Relaxed structures: LiYbW2O8

One point defect at a time was put into LiYbW2O8: O vacancy (site 3 of 4); Yb vacancy; W vacancy. The perfect cell has 48 atoms. Its lattice was held, and the atoms relaxed.

A neutral O vacancy (site 3 of 4) in LiYbW2O8 (P2/c), 48-atom cell, relaxed in PBEsol:
47
Lattice="-4.951 5.8765 0.01 -4.951 -5.8765 0.01 0.3929 0 9.8494" pbc="T T T"
W -3.715 -1.963 0.15
W -3.693 3.994 0.158
O -4.658 -3.614 1.005
O -6.66 0.647 1.025
O -4.627 2.358 1.004
O -7.14 -2.435 1.109
O -1.871 0.696 1.141
O -2.238 -2.573 1.151
O -4.402 -0.856 1.367
O -4.405 5.121 1.354
Li -1.199 -1.397 2.244
Yb -8.307 1.058 2.306
Li -6.053 -1.524 2.43
Yb -3.627 1.021 2.452
O -2.791 -0.85 3.576
O -7.733 -0.815 3.572
O -5.137 3.547 3.733
O -5.037 -2.69 3.882
O -5.342 0.775 3.859
O -2.553 2.361 3.971
O -7.603 2.218 4.051
W -3.682 4.012 4.687
W -3.478 -1.934 4.802
W -6.024 1.859 5.09
W -6.135 -3.56 5.342
O -4.298 5.232 5.824
O -1.961 -2.287 5.876
O -4.242 -0.799 5.933
O -4.483 2.488 5.953
O -4.5 -3.438 6.146
O -7.03 -2.178 6.112
O -1.74 0.828 6.114
O -6.715 0.784 6.308
Yb -0.919 -0.993 7.392
Li -3.448 1.554 7.414
Li -8.366 1.317 7.498
Yb -5.783 -0.915 7.557
O -5.081 -5.088 8.536
O -4.93 0.887 8.478
O -7.627 -0.765 8.764
O -2.655 -0.849 8.773
O -7.297 2.343 8.79
O -2.375 2.383 8.799
O -4.879 -2.356 8.933
O -4.88 3.598 8.913
W -5.747 1.911 9.702
W -5.825 -4.025 9.766

A neutral Yb vacancy in LiYbW2O8 (P2/c), 48-atom cell, relaxed in PBEsol:
{"group": "C2", "cell": {"a": 9.902, "b": 11.753, "c": 9.857, "beta": 92.17}, "sites": [["Li", "2a", 0, 0.2198, 0], ["Li", "2a", 0, 0.7551, 0], ["Li", "4c", 0.2497, 0.0235, 0.4834], ["O", "4c", 0.0422, 0.5241, 0.4528], ["O", "4c", 0.0696, 0.067, 0.8664], ["O", "4c", 0.0737, 0.0561, 0.3829], ["O", "4c", 0.0773, 0.5645, 0.8496], ["O", "4c", 0.0802, 0.8183, 0.3489], ["O", "4c", 0.0908, 0.3268, 0.3521], ["O", "4c", 0.1001, 0.8319, 0.8565], ["O", "4c", 0.1058, 0.3284, 0.8698], ["O", "4c", 0.1467, 0.4397, 0.1532], ["O", "4c", 0.15, 0.9307, 0.1511], ["O", "4c", 0.1623, 0.9306, 0.6476], ["O", "4c", 0.1628, 0.4117, 0.6448], ["O", "4c", 0.1664, 0.6945, 0.1187], ["O", "4c", 0.1705, 0.2013, 0.1194], ["O", "4c", 0.185, 0.1868, 0.6355], ["O", "4c", 0.1871, 0.6884, 0.635], ["W", "4c", 0.008, 0.966, 0.7417], ["W", "4c", 0.0228, 0.4377, 0.766], ["W", "4c", 0.2265, 0.7857, 0.2552], ["W", "4c", 0.2452, 0.7886, 0.7514], ["Yb", "2b", 0, 0.21, 0.5], ["Yb", "4c", 0.2478, 0.0484, 0.0024]]}

A neutral W vacancy in LiYbW2O8 (P2/c), 48-atom cell, relaxed in PBEsol:
47
Lattice="-4.951 5.8765 0.01 -4.951 -5.8765 0.01 0.3929 0 9.8494" pbc="T T T"
W -3.708 -1.804 0.054
W -3.666 4.063 0.136
O -4.549 -3.515 0.839
O -7.091 -2.27 1.046
O -2.173 -2.256 0.971
O -4.617 2.403 0.973
O -6.943 0.961 1.132
O -4.438 -0.702 1.246
O -1.852 0.927 1.181
O -4.452 5.151 1.319
Li -5.997 4.256 2.381
Yb -8.662 1.14 2.47
Yb -3.636 1.1 2.487
Li -6.065 -1.498 2.557
O -4.699 -2.711 3.501
O -2.657 -0.721 3.543
O -7.837 -0.663 3.598
O -2.686 2.451 3.807
O -5.051 3.321 3.815
O -5.254 0.596 3.891
O -7.418 2.214 3.886
W -3.397 -1.998 4.534
W -3.421 3.93 4.723
W -5.892 1.804 5.062
O -5.858 -4.245 5.632
O -1.961 -2.411 5.801
O -4.459 5.001 5.849
O -4.282 -1.2 5.871
O -4.627 -4.199 5.982
O -7.042 -2.121 5.985
O -4.434 2.327 6.031
O -6.722 0.767 6.277
O -1.66 0.79 6.271
Yb -0.978 -1.188 7.355
Yb -5.867 -0.991 7.366
Li -3.511 1.601 7.547
Li -8.237 1.031 7.703
O -5.131 -5.17 8.57
O -2.729 -0.688 8.62
O -5.083 0.799 8.571
O -7.629 -0.678 8.726
O -7.235 2.508 8.671
O -4.868 -2.315 8.798
O -2.339 2.464 8.768
O -4.805 3.573 8.839
W -5.777 -3.952 9.693
W -5.793 1.976 9.716
